Relaxed structures: TiTaSi4

Hydrostatic pressure was applied to TiTaSi4. The atoms and the lattice relaxed at each pressure.

TiTaSi4 (F222), at 4 GPa, relaxed in PBE (VASP):
{"group": "F222", "cell": {"a": 4.776, "b": 8.245, "c": 8.583}, "sites": [["Si", "8f", 0, 0.1546, 0], ["Si", "8i", 0.25, 0.0889, 0.25], ["Ta", "4d", 0.25, 0.25, 0.75], ["Ti", "4b", 0, 0, 0.5]]}

TiTaSi4 (F222), at 8 GPa, relaxed in PBE (VASP):
{"group": "F222", "cell": {"a": 4.742, "b": 8.171, "c": 8.536}, "sites": [["Si", "8f", 0, 0.1551, 0], ["Si", "8i", 0.25, 0.0887, 0.25], ["Ta", "4d", 0.25, 0.25, 0.75], ["Ti", "4b", 0, 0, 0.5]]}

TiTaSi4 (F222), at 12 GPa, relaxed in PBE (VASP):
{"group": "F222", "cell": {"a": 4.711, "b": 8.106, "c": 8.492}, "sites": [["Si", "8f", 0, 0.1554, 0], ["Si", "8i", 0.25, 0.0885, 0.25], ["Ta", "4d", 0.25, 0.25, 0.75], ["Ti", "4b", 0, 0, 0.5]]}

TiTaSi4 (F222), at 16 GPa, relaxed in PBE (VASP):
{"group": "F222", "cell": {"a": 4.683, "b": 8.046, "c": 8.45}, "sites": [["Si", "8f", 0, 0.1557, 0], ["Si", "8i", 0.25, 0.0883, 0.25], ["Ta", "4d", 0.25, 0.25, 0.75], ["Ti", "4b", 0, 0, 0.5]]}
